Crystal record: Fe5Tl (P4/mmm)

This crystal was derived from Fe5Al (P4/mmm) by replacing Al by Ga, then replacing Ga by Tl.

How was it computed?
The geometry is from PBEsol (VASP, 450 eV cutoff) under symmetry constraints. Single-point runs followed with the hybrid HSE06 (VASP).

Computing times, on virtual CPUs of a shared Intel Xeon server
Method | k-points | One run
PBEsol (VASP) | 14×14×5 | not given
r2SCAN (GPAW) | 14×14×5 | 4.7 min on 8 CPUs
HSE06 (VASP) | 12×12×4 | not given
PBEsol+DMFT (w2dynamics) | 18×18×6 | not given
One run is the wall time to compute the 6-atom cell from scratch, at fixed geometry with those k-points, plus any analysis of its bands, orbitals and charges, which differs between methods. HSE06 (VASP) takes its exact exchange from every second k-point along each axis. DMFT's k-points and times are for primitive cells, which can have fewer atoms, and one run covers its bands and all the iterations of its loop.

The anisotropy is the energy with the spins across an axis, as a mean over such directions, less that with them along it. Here that axis is the crystal's main axis of symmetry. It is the spin-orbit part alone, with no dipolar or shape energy, for a perfectly ordered crystal at 0 K, from the magnetic force theorem on a finer k-mesh than the one listed (in the first method, 22×22×7). In tests on 17 metals, PBEsol gave the measured sign for 16, but came within a factor of two for only 10. HSE06 tends to make a metal's bands too wide and its moments too large, so a GGA is often nearer to measurement. The spins were started parallel, and another order may lie lower.

Where are the atoms?
data_Fe5Tl
_symmetry_space_group_name_H-M 'P4/mmm'
_symmetry_Int_Tables_number 123
_cell_length_a 2.932
_cell_length_b 2.932
_cell_length_c 8.941
_cell_angle_alpha 90
_cell_angle_beta 90
_cell_angle_gamma 90
loop_
_atom_site_label
_atom_site_fract_x
_atom_site_fract_y
_atom_site_fract_z
Tl1 0.5 0.5 0.5
Fe1 0 0 0
Fe2 0 0 0.2911
Fe3 0.5 0.5 0.1518

What is known of its stability?
At 0 K, the machine-learned potential PET-OMat-S finds no imaginary vibration in a supercell of 24 atoms. In PBEsol it is unstable against its elements.

What does the calculation predict?
Property | Method and value
Formation energy (eV/atom) | PBEsol gives 0.255
Spin moment per atom (μB) | PBEsol gives 1.93, HSE06 gives 2.37
Volume per atom (Å³) | PBEsol gives 12.81
Magnetocrystalline anisotropy (positive for an easy axis), in meV/atom | PBEsol gives −0.057

It has no band gap in PBEsol, and the states at the Fermi level are mainly Fe d. It has none in HSE06 either. In GPAW, PBEsol gives a magnetocrystalline anisotropy (positive for an easy axis) of −0.010 meV/atom. OptPBE-vdW in the program VASP disagrees on the volume per atom, giving 13.84 Å³. LDA in the program GPAW has no result, as it didn't converge within the allowed steps. Dynamical mean-field theory (PBEsol+DMFT in w2dynamics; U = 6.6 eV and J = 0.82 eV on Fe d) describes the paramagnet at 600 K. Such results depend on U and J. The paramagnet is a bad metal, in which d electrons of Fe scatter too strongly to form quasiparticles, so it has no mass enhancement. It has unscreened d moments of up to 2.0 μB.